Relaxed structures: Ti3MoCN3

In Ti3MoCN3, one Mo atom in 4 was replaced by W or Bi. All runs used one cell of 32 atoms, in which the atoms and the lattice relaxed.

W substituting for Mo in Ti3MoCN3 (Amm2), 1 in 4, relaxed in PBEsol:
{"group": "Imm2", "cell": {"a": 6.004, "b": 11.969, "c": 8.524}, "sites": [["C", "2a", 0, 0, 0.7533], ["C", "2b", 0, 0.5, 0.7542], ["C", "4d", 0, 0.25, 0.7546], ["Mo", "2b", 0, 0.5, 0.5117], ["Mo", "4d", 0, 0.2513, 0.5115], ["N", "2a", 0, 0, 0.2511], ["N", "2b", 0, 0.5, 0.2481], ["N", "4d", 0, 0.2499, 0.2477], ["N", "8e", 0.2424, 0.1249, 0.0001], ["N", "8e", 0.2459, 0.3761, 0.9996], ["Ti", "2a", 0, 0, 0.9901], ["Ti", "2b", 0, 0.5, 0.9903], ["Ti", "4d", 0, 0.2516, 0.9914], ["Ti", "8e", 0.247, 0.3748, 0.7462], ["Ti", "8e", 0.248, 0.1251, 0.7488], ["W", "2a", 0, 0, 0.512]]}

Bi substituting for Mo in Ti3MoCN3 (Amm2), 1 in 4, relaxed in PBEsol:
{"group": "Imm2", "cell": {"a": 6.106, "b": 12.109, "c": 8.619}, "sites": [["Bi", "2a", 0, 0, 0.4981], ["C", "2a", 0, 0, 0.7585], ["C", "2b", 0, 0.5, 0.7556], ["C", "4d", 0, 0.2483, 0.7542], ["Mo", "2b", 0, 0.5, 0.5105], ["Mo", "4d", 0, 0.2611, 0.5096], ["N", "2a", 0, 0, 0.2303], ["N", "2b", 0, 0.5, 0.2482], ["N", "4d", 0, 0.2478, 0.2484], ["N", "8e", 0.2335, 0.3666, 0.003], ["N", "8e", 0.2395, 0.1214, 0.9995], ["Ti", "2a", 0, 0, 0.9976], ["Ti", "2b", 0, 0.5, 0.993], ["Ti", "4d", 0, 0.2495, 0.9925], ["Ti", "8e", 0.242, 0.3725, 0.7391], ["Ti", "8e", 0.2452, 0.3729, 0.2581]]}
